Relaxed structures: FeSi2

In FeSi2, one Fe atom in 16 (site 2 of 2) was replaced by Zr or Hf. All runs used one cell of 48 atoms, in which the atoms and the lattice relaxed.

Zr substituting for Fe (site 2 of 2) in FeSi2 (Cmce), 1 in 16, relaxed in HSE06:
48
Lattice="0 7.72 -0.0721 -9.9434 0 0 4.9717 -3.9325 7.7694" pbc="T T T"
Si -6.297 1.78 0.394
Si -3.647 1.78 0.394
Si -8.719 5.614 0.363
Si -1.224 5.614 0.363
Zr -4.972 4.985 0.931
Fe 0 1.485 1.461
Si -6.252 -0.361 1.702
Si -3.691 -0.361 1.702
Si -8.716 3.497 1.748
Si -1.228 3.497 1.748
Si -1.256 -0.332 2.117
Si 1.256 -0.332 2.117
Si -6.351 3.366 2.225
Si -3.593 3.366 2.225
Fe -4.972 1.433 2.436
Fe 0 5.339 2.404
Si -6.256 5.558 3.387
Si -3.687 5.558 3.387
Si -1.262 1.721 3.509
Si 1.262 1.721 3.509
Fe -7.143 -0.048 3.863
Fe -2.8 -0.048 3.863
Fe -2.099 3.818 3.888
Fe 2.099 3.818 3.888
Si -1.28 -1.773 4.262
Si 1.28 -1.773 4.262
Si -6.251 2.024 4.283
Si -3.693 2.024 4.283
Fe -4.972 -1.552 5.274
Fe 0 2.329 5.39
Si -6.219 4.164 5.569
Si -3.724 4.164 5.569
Si -1.28 0.271 5.651
Si 1.28 0.271 5.651
Si -3.73 0.258 5.961
Si 3.73 0.258 5.961
Si -1.265 4.243 5.956
Si 1.265 4.243 5.956
Fe -4.972 2.324 6.272
Fe 0 -1.487 6.393
Si -1.575 2.186 7.175
Si 1.575 2.186 7.175
Si -3.735 -1.807 7.361
Si 3.735 -1.807 7.361
Fe -2.27 -0.075 7.72
Fe 2.27 -0.075 7.72
Fe -2.913 -3.874 7.758
Fe 2.913 -3.874 7.758

Zr substituting for Fe (site 2 of 2) in FeSi2 (Cmce), 1 in 16, relaxed in PBEsol:
48
Lattice="0 7.7776 -0.0695 -9.9306 0 0 4.9653 -3.959 7.7881" pbc="T T T"
Si -6.285 1.787 0.396
Si -3.645 1.787 0.396
Si -8.703 5.651 0.37
Si -1.227 5.651 0.37
Zr -4.965 5.033 0.948
Fe 0 1.489 1.479
Si -6.232 -0.376 1.707
Si -3.699 -0.376 1.707
Si -8.705 3.515 1.754
Si -1.226 3.515 1.754
Si -1.252 -0.342 2.132
Si 1.252 -0.342 2.132
Si -6.329 3.386 2.232
Si -3.602 3.386 2.232
Fe -4.965 1.452 2.422
Fe 0 5.369 2.394
Si -6.247 5.598 3.397
Si -3.684 5.598 3.397
Si -1.263 1.732 3.519
Si 1.263 1.732 3.519
Fe -7.137 -0.044 3.878
Fe -2.793 -0.044 3.878
Fe -2.102 3.849 3.897
Fe 2.102 3.849 3.897
Si -1.279 -1.782 4.27
Si 1.279 -1.782 4.27
Si -6.242 2.046 4.296
Si -3.688 2.046 4.296
Fe -4.965 -1.561 5.302
Fe 0 2.36 5.423
Si -6.207 4.204 5.582
Si -3.723 4.204 5.582
Si -1.272 0.283 5.661
Si 1.272 0.283 5.661
Si -3.728 0.265 5.983
Si 3.728 0.265 5.983
Si -1.257 4.283 5.976
Si 1.257 4.283 5.976
Fe -4.965 2.346 6.277
Fe 0 -1.494 6.385
Si -1.569 2.206 7.175
Si 1.569 2.206 7.175
Si -3.728 -1.813 7.383
Si 3.728 -1.813 7.383
Fe -2.258 -0.071 7.744
Fe 2.258 -0.071 7.744
Fe -2.906 -3.9 7.781
Fe 2.906 -3.9 7.781

Zr substituting for Fe (site 2 of 2) in FeSi2 (Cmce), 1 in 16, relaxed in r2SCAN:
48
Lattice="0 7.7662 -0.0704 -9.9801 0 0 4.99 -3.954 7.8057" pbc="T T T"
Si -6.314 1.787 0.384
Si -3.666 1.787 0.384
Si -8.748 5.647 0.355
Si -1.232 5.647 0.355
Zr -4.99 5.015 0.967
Fe 0 1.494 1.483
Si -6.267 -0.367 1.719
Si -3.713 -0.367 1.719
Si -8.752 3.515 1.757
Si -1.228 3.515 1.757
Si -1.259 -0.339 2.13
Si 1.259 -0.339 2.13
Si -6.386 3.385 2.235
Si -3.594 3.385 2.235
Fe -4.99 1.468 2.418
Fe 0 5.373 2.393
Si -6.277 5.587 3.42
Si -3.703 5.587 3.42
Si -1.265 1.728 3.53
Si 1.265 1.728 3.53
Fe -7.179 -0.045 3.886
Fe -2.801 -0.045 3.886
Fe -2.115 3.842 3.905
Fe 2.115 3.842 3.905
Si -1.281 -1.781 4.276
Si 1.281 -1.781 4.276
Si -6.271 2.043 4.295
Si -3.709 2.043 4.295
Fe -4.99 -1.566 5.323
Fe 0 2.346 5.428
Si -6.242 4.192 5.6
Si -3.738 4.192 5.6
Si -1.281 0.283 5.677
Si 1.281 0.283 5.677
Si -3.744 0.264 5.992
Si 3.744 0.264 5.992
Si -1.266 4.265 5.983
Si 1.266 4.265 5.983
Fe -4.99 2.336 6.282
Fe 0 -1.501 6.392
Si -1.561 2.201 7.215
Si 1.561 2.201 7.215
Si -3.748 -1.813 7.404
Si 3.748 -1.813 7.404
Fe -2.91 -3.896 7.797
Fe 2.91 -3.896 7.797
Fe -2.277 -0.071 7.761
Fe 2.277 -0.071 7.761

Zr substituting for Fe (site 2 of 2) in FeSi2 (Cmce), 1 in 16, relaxed in r2SCAN+rVV10:
48
Lattice="0 7.7571 -0.0709 -9.9564 0 0 4.9782 -3.9499 7.7941" pbc="T T T"
Si -6.299 1.785 0.387
Si -3.657 1.785 0.387
Si -8.727 5.64 0.357
Si -1.23 5.64 0.357
Zr -4.978 5.008 0.962
Fe 0 1.49 1.478
Si -6.251 -0.368 1.715
Si -3.705 -0.368 1.715
Si -8.731 3.509 1.753
Si -1.226 3.509 1.753
Si -1.256 -0.34 2.128
Si 1.256 -0.34 2.128
Si -6.367 3.379 2.232
Si -3.589 3.379 2.232
Fe -4.978 1.463 2.418
Fe 0 5.364 2.392
Si -6.262 5.58 3.411
Si -3.694 5.58 3.411
Si -1.263 1.725 3.522
Si 1.263 1.725 3.522
Fe -7.159 -0.046 3.879
Fe -2.797 -0.046 3.879
Fe -2.107 3.837 3.899
Fe 2.107 3.837 3.899
Si -1.279 -1.778 4.271
Si 1.279 -1.778 4.271
Si -6.257 2.04 4.291
Si -3.699 2.04 4.291
Fe -4.978 -1.563 5.312
Fe 0 2.346 5.417
Si -6.227 4.188 5.589
Si -3.729 4.188 5.589
Si -1.278 0.283 5.667
Si 1.278 0.283 5.667
Si -3.735 0.265 5.984
Si 3.735 0.265 5.984
Si -1.263 4.262 5.975
Si 1.263 4.262 5.975
Fe -4.978 2.335 6.275
Fe 0 -1.496 6.386
Si -1.559 2.198 7.2
Si 1.559 2.198 7.2
Si -3.738 -1.811 7.391
Si 3.738 -1.811 7.391
Fe -2.269 -0.072 7.749
Fe 2.269 -0.072 7.749
Fe -2.905 -3.892 7.786
Fe 2.905 -3.892 7.786

Hf substituting for Fe (site 2 of 2) in FeSi2 (Cmce), 1 in 16, relaxed in HSE06:
48
Lattice="0 7.7185 -0.0714 -9.9318 0 0 4.9659 -3.9309 7.7705" pbc="T T T"
Si -6.286 1.776 0.393
Si -3.645 1.776 0.393
Si -8.705 5.613 0.361
Si -1.227 5.613 0.361
Hf -4.966 4.995 0.956
Fe 0 1.486 1.458
Si -6.248 -0.364 1.703
Si -3.684 -0.364 1.703
Si -8.702 3.498 1.747
Si -1.23 3.498 1.747
Si -1.254 -0.332 2.117
Si 1.254 -0.332 2.117
Si -6.337 3.364 2.224
Si -3.595 3.364 2.224
Fe -4.966 1.425 2.436
Fe 0 5.338 2.403
Si -6.251 5.559 3.39
Si -3.681 5.559 3.39
Si -1.262 1.722 3.506
Si 1.262 1.722 3.506
Fe -7.135 -0.046 3.865
Fe -2.796 -0.046 3.865
Fe -2.098 3.818 3.887
Fe 2.098 3.818 3.887
Si -1.278 -1.772 4.263
Si 1.278 -1.772 4.263
Si -6.243 2.024 4.284
Si -3.689 2.024 4.284
Fe -4.966 -1.55 5.278
Fe 0 2.331 5.384
Si -1.276 0.273 5.649
Si 1.276 0.273 5.649
Si -6.212 4.164 5.571
Si -3.72 4.164 5.571
Si -3.722 0.26 5.964
Si 3.722 0.26 5.964
Si -1.264 4.24 5.955
Si 1.264 4.24 5.955
Fe -4.966 2.323 6.275
Fe 0 -1.488 6.392
Si -1.559 2.184 7.182
Si 1.559 2.184 7.182
Si -3.726 -1.805 7.362
Si 3.726 -1.805 7.362
Fe -2.252 -0.072 7.723
Fe 2.252 -0.072 7.723
Fe -2.908 -3.874 7.759
Fe 2.908 -3.874 7.759

Hf substituting for Fe (site 2 of 2) in FeSi2 (Cmce), 1 in 16, relaxed in PBEsol:
48
Lattice="0 7.7739 -0.0687 -9.917 0 0 4.9585 -3.9562 7.7895" pbc="T T T"
Si -6.274 1.782 0.395
Si -3.643 1.782 0.395
Si -8.687 5.649 0.367
Si -1.23 5.649 0.367
Hf -4.959 5.042 0.977
Fe 0 1.49 1.475
Si -6.225 -0.38 1.708
Si -3.692 -0.38 1.708
Si -8.69 3.516 1.752
Si -1.227 3.516 1.752
Si -1.25 -0.343 2.131
Si 1.25 -0.343 2.131
Si -6.315 3.385 2.23
Si -3.602 3.385 2.23
Fe -4.959 1.446 2.422
Fe 0 5.367 2.393
Si -6.24 5.596 3.4
Si -3.677 5.596 3.4
Si -1.261 1.733 3.516
Si 1.261 1.733 3.516
Fe -7.128 -0.042 3.88
Fe -2.789 -0.042 3.88
Fe -2.1 3.847 3.895
Fe 2.1 3.847 3.895
Si -1.277 -1.78 4.271
Si 1.277 -1.78 4.271
Si -6.234 2.046 4.297
Si -3.683 2.046 4.297
Fe -4.959 -1.558 5.307
Fe 0 2.362 5.414
Si -6.199 4.203 5.584
Si -3.718 4.203 5.584
Si -1.268 0.286 5.659
Si 1.268 0.286 5.659
Si -3.719 0.268 5.987
Si 3.719 0.268 5.987
Si -1.256 4.279 5.975
Si 1.256 4.279 5.975
Fe -4.959 2.345 6.279
Fe 0 -1.494 6.383
Si -1.547 2.203 7.187
Si 1.547 2.203 7.187
Si -3.719 -1.811 7.384
Si 3.719 -1.811 7.384
Fe -2.237 -0.067 7.749
Fe 2.237 -0.067 7.749
Fe -2.899 -3.9 7.781
Fe 2.899 -3.9 7.781

Hf substituting for Fe (site 2 of 2) in FeSi2 (Cmce), 1 in 16, relaxed in r2SCAN:
48
Lattice="0 7.7645 -0.0687 -9.9639 0 0 4.9819 -3.9513 7.804" pbc="T T T"
Si -6.301 1.782 0.384
Si -3.663 1.782 0.384
Si -8.73 5.646 0.354
Si -1.234 5.646 0.354
Hf -4.982 5.033 0.996
Fe 0 1.495 1.479
Si -6.259 -0.372 1.72
Si -3.705 -0.372 1.72
Si -8.734 3.516 1.756
Si -1.23 3.516 1.756
Si -1.257 -0.339 2.129
Si 1.257 -0.339 2.129
Si -6.364 3.387 2.229
Si -3.6 3.387 2.229
Fe -4.982 1.459 2.418
Fe 0 5.371 2.392
Si -6.269 5.589 3.421
Si -3.695 5.589 3.421
Si -1.264 1.73 3.527
Si 1.264 1.73 3.527
Fe -7.168 -0.042 3.886
Fe -2.796 -0.042 3.886
Fe -2.114 3.842 3.902
Fe 2.114 3.842 3.902
Si -1.279 -1.78 4.275
Si 1.279 -1.78 4.275
Si -6.261 2.044 4.294
Si -3.703 2.044 4.294
Fe -4.982 -1.562 5.325
Fe 0 2.348 5.422
Si -6.232 4.192 5.6
Si -3.732 4.192 5.6
Si -1.277 0.285 5.674
Si 1.277 0.285 5.674
Si -3.734 0.268 5.994
Si 3.734 0.268 5.994
Si -1.265 4.262 5.981
Si 1.265 4.262 5.981
Fe -4.982 2.335 6.283
Fe 0 -1.501 6.388
Si -1.542 2.197 7.223
Si 1.542 2.197 7.223
Si -3.737 -1.81 7.403
Si 3.737 -1.81 7.403
Fe -2.903 -3.896 7.795
Fe 2.903 -3.896 7.795
Fe -2.254 -0.067 7.764
Fe 2.254 -0.067 7.764

Hf substituting for Fe (site 2 of 2) in FeSi2 (Cmce), 1 in 16, relaxed in r2SCAN+rVV10:
48
Lattice="0 7.7544 -0.069 -9.9397 0 0 4.9699 -3.9465 7.7934" pbc="T T T"
Si -6.286 1.779 0.386
Si -3.654 1.779 0.386
Si -8.707 5.638 0.356
Si -1.233 5.638 0.356
Hf -4.97 5.023 0.992
Fe 0 1.491 1.474
Si -6.243 -0.373 1.716
Si -3.697 -0.373 1.716
Si -8.712 3.51 1.752
Si -1.228 3.51 1.752
Si -1.254 -0.341 2.127
Si 1.254 -0.341 2.127
Si -6.347 3.38 2.228
Si -3.592 3.38 2.228
Fe -4.97 1.455 2.419
Fe 0 5.362 2.391
Si -6.253 5.581 3.413
Si -3.687 5.581 3.413
Si -1.262 1.727 3.519
Si 1.262 1.727 3.519
Fe -7.147 -0.043 3.881
Fe -2.793 -0.043 3.881
Fe -2.106 3.837 3.897
Fe 2.106 3.837 3.897
Si -1.277 -1.777 4.271
Si 1.277 -1.777 4.271
Si -6.247 2.042 4.291
Si -3.693 2.042 4.291
Fe -4.97 -1.558 5.316
Fe 0 2.348 5.41
Si -6.217 4.188 5.591
Si -3.723 4.188 5.591
Si -1.273 0.286 5.664
Si 1.273 0.286 5.664
Si -3.725 0.268 5.987
Si 3.725 0.268 5.987
Si -1.261 4.259 5.974
Si 1.261 4.259 5.974
Fe -4.97 2.334 6.277
Fe 0 -1.496 6.383
Si -1.538 2.194 7.209
Si 1.538 2.194 7.209
Si -3.727 -1.807 7.391
Si 3.727 -1.807 7.391
Fe -2.897 -3.892 7.784
Fe 2.897 -3.892 7.784
Fe -2.246 -0.067 7.753
Fe 2.246 -0.067 7.753
